Orthorhombic EuPdCd4 from first principles

The starting structure is that of EuPdIn4 (Cmcm), with In replaced by Cd.

VASP relaxed the atoms and the lattice in PBE+U, with PBE PAW potentials (Pd, Cd, Eu), a 520 eV cutoff, Gaussian smearing of 0.1 eV, U = 6 eV on Eu f and 6×4×6 k-points along the computed cell's own vectors. The spins are collinear and spin–orbit coupling is left out, so no moment has an orbital part. An atom's moment is the part within a sphere round it, so the atoms' moments needn't add up to the cell's. In a test, a search of spin orders like the one below ended with antiparallel spins for three in four known antiferromagnets, and with parallel ones for seven in eight ferromagnets.

Computing times, on virtual CPUs of a shared Intel Xeon server
Method | k-points | Work | Runs | Total CPU time
PBE+U (VASP) | 6×4×6 | 1 cell of 12 atoms, relaxed | 7 | 48 h
A total includes any relaxation, mostly from another method's geometry, and further runs for band edges, spin states, other properties or references, whose cells and meshes can differ.

The PBE+U formation energy is against the pure elements, each relaxed by the same method, and has no fitted corrections. In a test on known compounds, such values lay typically 0.05 eV per atom from measured enthalpies, and over 0.18 in one case of ten. It doesn't show whether the crystal is stable against other compounds.

The crystal is orthorhombic, Cmcm (No. 63), with a = 4.518 Å, b = 16.940 Å, c = 7.756 Å. These and the sites are of the conventional cell, and the computed one has 12 atoms.

Element | Site | Position | Spin moment in PBE+U (μB)
Pd | 4c | 0, 0.2366, 1/4 | −0.01
Cd | 4b | 0, 1/2, 0 | 0.00
Cd | 8f | 0, 0.6820, 0.0588 | 0.00
Cd | 4c | 0, 0.0719, 1/4 | 0.00
Eu | 4c | 0, 0.1269, 3/4 | 6.75

Property | Method and value
Net spin moment of the 12-atom cell | PBE+U gives 14.37 μB
Formation energy | PBE+U gives −0.338 eV/atom
Volume | PBE+U gives 24.73 Å³ per atom

In PBE+U the state given has parallel spins, and no gap or one of under 0.1 eV. Its spins started with sizes of 7 μB on Eu. The crystal was first relaxed from a start with parallel spins, and two other patterns of signs were then tried at that geometry. The first state is the one given. The nearest other had antiparallel spins that cancel, and lay within 1 meV per atom of Eu of it, above or below. So small a difference leaves the true order open. The relaxation kept the symmetry of the atoms and their starting spins. Any distortions of under 0.02 Å were then averaged out.